Trigonal W2Ti3Hf2N7 from first principles

This crystal was derived from Cr2Ti3Hf2N7 (R3m; itself made from TiN by substitution) by replacing Cr by W.

How was it computed?
We optimised the atoms and lattice with plane-wave r2SCAN in our DFT code, keeping the symmetry. For comparison we relaxed it with the machine-learned potential PET-OMat-S.

Computing times, on virtual CPUs of a shared Intel Xeon server
Method | k-points | One run
r2SCAN (our DFT code) | 11×11×11 | 7.7 min on 4 CPUs
r2SCAN (VASP) | 11×11×11 | not given
r2SCAN+rVV10 (our DFT code) | 11×11×11 | 2.8 min on 4 CPUs
PET-OMat-S | n/a | under 1 s on 1 CPU
One run is the wall time to compute the 14-atom cell from scratch, at fixed geometry with those k-points, plus any analysis of its bands, orbitals and charges, which differs between methods.

A machine-learned potential finds that this structure, once disturbed, distorts and gains at least 30 meV per atom. The density of states is a broadened average over interpolated bands, and can be 20% or more from the value at the Fermi level itself.

Where are the atoms?
The crystal is trigonal, R3m (No. 160, hexagonal axes), with a = 3.070 Å, c = 52.792 Å. Its sites are N 3a (0, 0, 0.3606), 3a (0, 0, 0.0712), 3a (0, 0, 0.7856), 3a (0, 0, 0.4978), 3a (0, 0, 0.2106), 3a (0, 0, 0.9282), 3a (0, 0, 0.6454); Ti 3a (0, 0, 0.7166), 3a (0, 0, 0.1426), 3a (0, 0, 0.8537); W 3a (0, 0, 0.0032), 3a (0, 0, 0.4284); Hf 3a (0, 0, 0.5692), 3a (0, 0, 0.2868).

What does the calculation predict?
Method | Formation energy (eV/atom) | Volume per atom (Å³) | Bulk modulus (GPa) | Density of states within 0.4 eV of E_F (states/eV per atom)
r2SCAN | −1.319 | 10.26 | n/a | 0.43
PET-OMat-S | −1.241 | 10.40 | 286 | n/a

It has no band gap in r2SCAN, and the states at the Fermi level are mainly Ti d and W d.

What is known of its stability?
At 0 K, PET-OMat-S finds it unstable, with imaginary vibration in a supercell of 56 atoms (down to 215i cm⁻¹).